Trigonal Hf2Sn3S4Se6 from first principles

The starting structure is that of SnSe2 (P-3m1), with 2/5 of the Sn replaced by Hf and 2/5 of the Se replaced by S in one ordered arrangement.

Method
Our DFT code relaxed the cell in r2SCAN+D3(BJ), with our DFT code's soft PAW datasets, plane waves to 500 eV, Gaussian smearing of 0.02 eV. That geometry also served for G0W0@r2SCAN (VASP).

Computing times, on virtual CPUs of a shared AMD EPYC server
Method | k-points | One run
r2SCAN+D3(BJ) (our DFT code) | 8×8×1 | 83 s on 1 CPU
r2SCAN+rVV10 (VASP) | 8×8×1 | not given
PBEsol0 (our DFT code) | 4×4×1 | 94 s on 2 CPUs
HSE06+D3(BJ) (our DFT code) | 4×4×1 | 70 s on 2 CPUs
G0W0@r2SCAN (VASP) | 4×4×1 | not given
evGW0@r2SCAN (VASP) | 4×4×1 | not given
One run is the wall time to compute the 15-atom cell from scratch, at fixed geometry with those k-points, plus any analysis of its bands, orbitals and charges, which differs between methods. Semilocal runs correct the energies, forces and stresses of HSE06+D3(BJ) (our DFT code) for a coarse k-mesh, and a single run's time leaves them out.

The G0W0@r2SCAN gap is rough, as its basis and k-mesh aren't fully converged. The formation energy's elemental references include the S8 molecule.

Structure
The crystal is trigonal (P3m1). Its primitive cell in extended XYZ format, in Å:
15
Lattice="3.737 0 0 -1.8685 3.2364 0 0 0 30.5559" pbc="T T T"
S 1.869 1.079 10.898
S 0 2.158 13.672
S 1.869 1.079 22.759
S 0 2.158 19.811
Se 1.869 1.079 4.706
Se 0 2.158 1.588
Se 0 2.158 7.833
Se 1.869 1.079 16.775
Se 1.869 1.079 28.941
Se 0 2.158 25.797
Sn 0 0 30.543
Sn 0 0 18.37
Sn 0 0 24.2
Hf 0 0 6.27
Hf 0 0 12.285

Stability
At 0 K, r2SCAN+D3(BJ) finds no imaginary vibration at the zone centre.

Properties
Property | r2SCAN+D3(BJ) | G0W0@r2SCAN
Band gap (eV) | 0.73 | 1.30
Formation energy (eV/atom) | −0.974 | n/a
Volume per atom (Å³) | 24.64 | n/a

In r2SCAN+D3(BJ) the gap is indirect; the valence edge is mainly Se p; the conduction edge is mainly Se p and Sn s. The self-consistent evGW0@r2SCAN in the program VASP gives a band gap of 1.31 eV. BEEF-vdW in the program VASP disagrees on the volume per atom, giving 27.29 Å³. The hybrid PBEsol0 in our DFT code disagrees on the band gap, giving 1.71 eV.